Relaxed structures: Y2O3

Superlattices of Y2O3 and Bi2O3 were built with (0001) interfaces. Each has n planes of Y and then n of Bi, and n was varied. Each stands free: its atoms and lattice relaxed, so the two kinds of layer share one in-plane lattice. The two pure crystals are given unstrained, in the same structure.

Y2O3 (P-3m1), relaxed in HSE06 (VASP):
{"group": "P-3m1", "cell": {"a": 3.645, "c": 5.837}, "sites": [["O", "1a", 0, 0, 0], ["O", "2d", "1/3", "2/3", 0.6468], ["Y", "2d", "1/3", "2/3", 0.2497]]}

Y2O3 (P-3m1), relaxed in MS1 (VASP):
{"group": "P-3m1", "cell": {"a": 3.659, "c": 5.891}, "sites": [["O", "1a", 0, 0, 0], ["O", "2d", "1/3", "2/3", 0.6468], ["Y", "2d", "1/3", "2/3", 0.2498]]}

Y2O3 (P-3m1), relaxed in BLYP (SIESTA):
{"group": "P-3m1", "cell": {"a": 3.709, "c": 6.003}, "sites": [["O", "1a", 0, 0, 0], ["O", "2d", "1/3", "2/3", 0.6465], ["Y", "2d", "1/3", "2/3", 0.25]]}

YBiO3 (P3m1), 1 + 1 superlattice, relaxed in PBEsol (VASP):
{"group": "P3m1", "cell": {"a": 3.727, "c": 5.938}, "sites": [["Bi", "1a", 0, 0, 0.2556], ["O", "1a", 0, 0, 0.642], ["O", "1b", "1/3", "2/3", 0.9706], ["O", "1c", "2/3", "1/3", 0.3713], ["Y", "1c", "2/3", "1/3", 0.7605]]}

YBiO3 (P3m1), 1 + 1 superlattice, relaxed in r2SCAN (VASP):
{"group": "P3m1", "cell": {"a": 3.749, "c": 5.987}, "sites": [["Bi", "1a", 0, 0, 0.2617], ["O", "1a", 0, 0, 0.6385], ["O", "1b", "1/3", "2/3", 0.9662], ["O", "1c", "2/3", "1/3", 0.3702], ["Y", "1c", "2/3", "1/3", 0.7634]]}

YBiO3 (P3m1), 1 + 1 superlattice, relaxed in MS1 (VASP):
{"group": "P3m1", "cell": {"a": 3.755, "c": 6.013}, "sites": [["Bi", "1a", 0, 0, 0.2611], ["O", "1a", 0, 0, 0.6393], ["O", "1b", "1/3", "2/3", 0.9662], ["O", "1c", "2/3", "1/3", 0.3704], ["Y", "1c", "2/3", "1/3", 0.763]]}

YBiO3 (P3m1), 1 + 1 superlattice, relaxed in BLYP (SIESTA):
{"group": "P3m1", "cell": {"a": 3.816, "c": 6.174}, "sites": [["Bi", "1a", 0, 0, 0.2496], ["O", "1a", 0, 0, 0.6472], ["O", "1b", "1/3", "2/3", 0.9759], ["O", "1c", "2/3", "1/3", 0.3733], ["Y", "1c", "2/3", "1/3", 0.754]]}

YBiO3 (P-3m1), 2 + 2 superlattice, unstable to distortion according to a learned potential, relaxed in PBEsol (VASP):
{"group": "P-3m1", "cell": {"a": 3.721, "c": 11.878}, "sites": [["Bi", "2d", "1/3", "2/3", 0.1343], ["O", "2c", 0, 0, 0.2642], ["O", "2d", "1/3", "2/3", 0.4292], ["O", "2d", "1/3", "2/3", 0.9338], ["Y", "2d", "1/3", "2/3", 0.6193]]}

YBiO3 (P-3m1), 2 + 2 superlattice, unstable to distortion according to a learned potential, relaxed in r2SCAN (VASP):
{"group": "P-3m1", "cell": {"a": 3.74, "c": 11.961}, "sites": [["Bi", "2d", "1/3", "2/3", 0.133], ["O", "2c", 0, 0, 0.2627], ["O", "2d", "1/3", "2/3", 0.4289], ["O", "2d", "1/3", "2/3", 0.9339], ["Y", "2d", "1/3", "2/3", 0.6196]]}

Bi2O3 (P-3m1), unstable to distortion according to a learned potential, relaxed in HSE06 (VASP):
{"group": "P-3m1", "cell": {"a": 3.851, "c": 5.922}, "sites": [["Bi", "2d", "1/3", "2/3", 0.2446], ["O", "1a", 0, 0, 0], ["O", "2d", "1/3", "2/3", 0.6309]]}

Bi2O3 (P-3m1), unstable to distortion according to a learned potential, relaxed in PBEsol (VASP):
{"group": "P-3m1", "cell": {"a": 3.848, "c": 5.912}, "sites": [["Bi", "2d", "1/3", "2/3", 0.2422], ["O", "1a", 0, 0, 0], ["O", "2d", "1/3", "2/3", 0.632]]}

Bi2O3 (P-3m1), unstable to distortion according to a learned potential, relaxed in MS1 (VASP):
{"group": "P-3m1", "cell": {"a": 3.863, "c": 5.985}, "sites": [["Bi", "2d", "1/3", "2/3", 0.2437], ["O", "1a", 0, 0, 0], ["O", "2d", "1/3", "2/3", 0.631]]}

Bi2O3 (P-3m1), unstable to distortion according to a learned potential, relaxed in BLYP (SIESTA):
{"group": "P-3m1", "cell": {"a": 3.939, "c": 6.212}, "sites": [["Bi", "2d", "1/3", "2/3", 0.2441], ["O", "1a", 0, 0, 0], ["O", "2d", "1/3", "2/3", 0.6318]]}
